Cubic Ti4NiPt3Si4 from first principles

Ti4NiPt3Si4 was derived from TiNiSi (F-43m; itself made from NiSi2 by substitution) by replacing 75% of the Ni by Pt in an ordered pattern.

Method
We optimised the atoms and lattice with plane-wave PBE in VASP, keeping the symmetry. We then ran TASK (GPAW) on the result. For comparison we relaxed it with the machine-learned potential PET-OMat-S.

Computing times, on virtual CPUs of a shared server
Method | k-points | One run
PBE (VASP) | 4×4×4 | not given
TASK (GPAW) | 4×4×4 | 24 min on 2 CPUs
PET-OMat-S | n/a | under 1 s on 1 CPU
One run is the wall time to compute the 12-atom cell from scratch, at fixed geometry with those k-points, plus any analysis of its bands, orbitals and charges, which differs between methods.

The properties listed below are for a state with no moment on Ni. Spin-orbit coupling is left out of the properties listed below, though the crystal holds Pt.

Properties
Band gap (eV): PBE gives 0.84, TASK gives 1.04
Formation energy (eV/atom): PBE gives −0.890, PET-OMat-S gives −0.895
Volume per atom (Å³): PBE gives 16.44, PET-OMat-S gives 16.43
Bulk modulus (GPa): PBE gives 163, PET-OMat-S gives 160
Harmonic-mean electron mass (m_e): PBE gives 1.383, TASK gives 1.263
Harmonic-mean hole mass (m_e): TASK gives 0.72

In PBE the gap is direct in this ordered cell; the valence edge is mainly Ti d; the conduction edge is mainly Ti d, Ni d and Pt d. PBE in the program GPAW has no result, as it didn't converge within the allowed steps.

Stability
At 0 K, PBE finds no imaginary vibration at the zone centre. Its PBE energy of mixing from TiNiSi and TiPtSi in the F-43m structure is +12 meV/atom.

Structure
data_Ti4NiPt3Si4
_symmetry_space_group_name_H-M 'P-43m'
_symmetry_Int_Tables_number 215
_cell_length_a 5.822
_cell_length_b 5.822
_cell_length_c 5.822
_cell_angle_alpha 90
_cell_angle_beta 90
_cell_angle_gamma 90
loop_
_atom_site_label
_atom_site_fract_x
_atom_site_fract_y
_atom_site_fract_z
Si1 0.254 0.254 0.746
Ti1 0.2598 0.2598 0.2598
Pt1 0 0 0.5
Ni1 0.5 0.5 0.5